Relaxed structures: Ti12InSn3

One point defect at a time was put into Ti12InSn3: Ti vacancy (site 3 of 5); Ti vacancy (site 4 of 5). The perfect cell has 32 atoms. Its lattice was held, and the atoms relaxed.

A neutral Ti vacancy (site 3 of 5) in Ti12InSn3 (Pmmm), 32-atom cell, relaxed in r2SCAN:
{"group": "Fmm2", "cell": {"a": 10.458, "b": 10.458, "c": 20.926}, "sites": [["In", "8c", 0, 0.2488, 0.7511], ["Sn", "8c", 0, 0.2488, 0], ["Sn", "8d", 0.2489, 0, 0.6249], ["Sn", "8d", 0.2496, 0, 0.3746], ["Ti", "4a", 0, 0, 0.0612], ["Ti", "4a", 0, 0, 0.1871], ["Ti", "4a", 0, 0, 0.3115], ["Ti", "4a", 0, 0, 0.4374], ["Ti", "4a", 0, 0, 0.5644], ["Ti", "4a", 0, 0, 0.6936], ["Ti", "4a", 0, 0, 0.9306], ["Ti", "16e", 0.1239, 0.2492, 0.6261], ["Ti", "16e", 0.1262, 0.2474, 0.3759], ["Ti", "16e", 0.247, 0.1267, 0.2496], ["Ti", "16e", 0.2495, 0.1244, 0.9989]]}

A neutral Ti vacancy (site 3 of 5) in Ti12InSn3 (Pmmm), 32-atom cell, relaxed in PBEsol:
{"group": "Fmm2", "cell": {"a": 10.354, "b": 10.356, "c": 20.723}, "sites": [["In", "8c", 0, 0.2479, 0.7514], ["Sn", "8c", 0, 0.2487, 0.0002], ["Sn", "8d", 0.2488, 0, 0.6247], ["Sn", "8d", 0.2492, 0, 0.8743], ["Ti", "4a", 0, 0, 0.0622], ["Ti", "4a", 0, 0, 0.1875], ["Ti", "4a", 0, 0, 0.3115], ["Ti", "4a", 0, 0, 0.4372], ["Ti", "4a", 0, 0, 0.5635], ["Ti", "4a", 0, 0, 0.6923], ["Ti", "4a", 0, 0, 0.9318], ["Ti", "16e", 0.1236, 0.2491, 0.6265], ["Ti", "16e", 0.1262, 0.2471, 0.3759], ["Ti", "16e", 0.2469, 0.1267, 0.2494], ["Ti", "16e", 0.2493, 0.1241, 0.9986]]}

A neutral Ti vacancy (site 3 of 5) in Ti12InSn3 (Pmmm), 32-atom cell, relaxed in r2SCAN+SOC:
{"group": "Fmm2", "cell": {"a": 10.458, "b": 10.458, "c": 20.923}, "sites": [["In", "8c", 0, 0.2488, 0.7511], ["Sn", "8c", 0, 0.2488, 0.9999], ["Sn", "8d", 0.2489, 0, 0.6249], ["Sn", "8d", 0.2496, 0, 0.3746], ["Ti", "4a", 0, 0, 0.0612], ["Ti", "4a", 0, 0, 0.1871], ["Ti", "4a", 0, 0, 0.3115], ["Ti", "4a", 0, 0, 0.4375], ["Ti", "4a", 0, 0, 0.5644], ["Ti", "4a", 0, 0, 0.6936], ["Ti", "4a", 0, 0, 0.9306], ["Ti", "16e", 0.1239, 0.2492, 0.6261], ["Ti", "16e", 0.1263, 0.2473, 0.3758], ["Ti", "16e", 0.2469, 0.1267, 0.2496], ["Ti", "16e", 0.2495, 0.1244, 0.9989]]}

A neutral Ti vacancy (site 4 of 5) in Ti12InSn3 (Pmmm), 32-atom cell, relaxed in r2SCAN:
{"group": "Fmm2", "cell": {"a": 10.458, "b": 10.458, "c": 20.926}, "sites": [["In", "8c", 0, 0.249, 0.7501], ["Sn", "8c", 0, 0.2497, 0.4994], ["Sn", "8d", 0.249, 0, 0.1246], ["Sn", "8d", 0.2499, 0, 0.8759], ["Ti", "4a", 0, 0, 0.0565], ["Ti", "4a", 0, 0, 0.1865], ["Ti", "4a", 0, 0, 0.3118], ["Ti", "4a", 0, 0, 0.4369], ["Ti", "4a", 0, 0, 0.5632], ["Ti", "4a", 0, 0, 0.6899], ["Ti", "4a", 0, 0, 0.819], ["Ti", "16e", 0.1243, 0.2494, 0.1236], ["Ti", "16e", 0.1263, 0.2469, 0.3745], ["Ti", "16e", 0.2471, 0.1265, 0.5007], ["Ti", "16e", 0.2493, 0.1246, 0.7511]]}

A neutral Ti vacancy (site 4 of 5) in Ti12InSn3 (Pmmm), 32-atom cell, relaxed in PBEsol:
{"group": "Fmm2", "cell": {"a": 10.354, "b": 10.356, "c": 20.723}, "sites": [["In", "8c", 0, 0.2489, 0.7499], ["Sn", "8c", 0, 0.249, 0.999], ["Sn", "8d", 0.2486, 0, 0.8763], ["Sn", "8d", 0.2488, 0, 0.1249], ["Ti", "4a", 0, 0, 0.0574], ["Ti", "4a", 0, 0, 0.1874], ["Ti", "4a", 0, 0, 0.3121], ["Ti", "4a", 0, 0, 0.437], ["Ti", "4a", 0, 0, 0.563], ["Ti", "4a", 0, 0, 0.689], ["Ti", "4a", 0, 0, 0.8179], ["Ti", "16e", 0.124, 0.2493, 0.1233], ["Ti", "16e", 0.1263, 0.2466, 0.3743], ["Ti", "16e", 0.2468, 0.1266, 0.5008], ["Ti", "16e", 0.2491, 0.1244, 0.7514]]}

A neutral Ti vacancy (site 4 of 5) in Ti12InSn3 (Pmmm), 32-atom cell, relaxed in r2SCAN+SOC:
{"group": "Fmm2", "cell": {"a": 10.458, "b": 10.458, "c": 20.923}, "sites": [["In", "8c", 0, 0.2489, 0.7501], ["Sn", "8c", 0, 0.2498, 0.4994], ["Sn", "8d", 0.249, 0, 0.1246], ["Sn", "8d", 0.2498, 0, 0.8759], ["Ti", "4a", 0, 0, 0.0565], ["Ti", "4a", 0, 0, 0.1865], ["Ti", "4a", 0, 0, 0.3118], ["Ti", "4a", 0, 0, 0.4369], ["Ti", "4a", 0, 0, 0.5632], ["Ti", "4a", 0, 0, 0.6898], ["Ti", "4a", 0, 0, 0.819], ["Ti", "16e", 0.1243, 0.2494, 0.1236], ["Ti", "16e", 0.1263, 0.2468, 0.3745], ["Ti", "16e", 0.247, 0.1265, 0.5006], ["Ti", "16e", 0.2493, 0.1246, 0.7511]]}
